Monoclinic SrRu2GeAs from first principles

This crystal was modelled from SrRu2GeAs (I4mm) by rearranging the Ge and As atoms into a pattern of space group Cm.

Method
The geometry is from r2SCAN (VASP, 500 eV cutoff) under symmetry constraints. Values from PBEsol (Quantum ESPRESSO) and the machine-learned potential PET-OMAD-S follow a separate relaxation.

Computing times, on virtual CPUs of a shared Intel Xeon server
Method | k-points | One run
r2SCAN (VASP) | 6×6×6 | not given
r2SCAN (GPAW) | 6×6×6 | 24 min on 8 CPUs
PBEsol (Quantum ESPRESSO) | 6×6×6 | not given
rSCAN (VASP) | 6×6×6 | not given
PET-OMAD-S | n/a | under 1 s on 1 CPU
One run is the wall time to compute the 15-atom cell from scratch, at fixed geometry with those k-points, plus any analysis of its bands, orbitals and charges, which differs between methods.

The density of states is a broadened average over interpolated bands, and can be 20% or more from the value at the Fermi level itself.

Structure
The crystal is monoclinic (Cm). Its primitive cell in fractional coordinates:
a, b, c = 6.019, 6.126, 9.511 Å; α, β, γ = 81.05°, 108.45°, 119.43°
Ge 0.0234 0.7156 0.3312
Ge 0.3639 0.727 0.0008
Ge 0.6385 0.2757 0.0013
As 0.6905 0.7129 0.6682
As 0.9785 0.2896 0.6675
As 0.3056 0.2801 0.3311
Sr 0.9998 0.0007 0.9988
Sr 0.3333 0.0007 0.6658
Sr 0.6681 0.0008 0.3354
Ru 0.0848 0.4988 0.167
Ru 0.4164 0.5004 0.8325
Ru 0.748 0.4992 0.5005
Ru 0.581 0.4988 0.167
Ru 0.9166 0.5004 0.8325
Ru 0.2517 0.4992 0.5005

Properties
Formation energy (eV/atom): r2SCAN gives −0.674, PBEsol gives −0.582, PET-OMAD-S gives −0.593
Volume per atom (Å³): r2SCAN gives 19.32, PBEsol gives 18.73, PET-OMAD-S gives 18.76
Bulk modulus (GPa): PET-OMAD-S gives 91
Density of states within 0.4 eV of E_F (states/eV per atom): r2SCAN gives 0.45, PBEsol gives 0.49

It has no band gap in r2SCAN, and the states at the Fermi level are mainly Ru d.

Stability
At 0 K, PET-OMAD-S finds no imaginary vibration in a supercell of 60 atoms. In r2SCAN another ordering, of space group Fmm2, lies 3 meV/atom lower.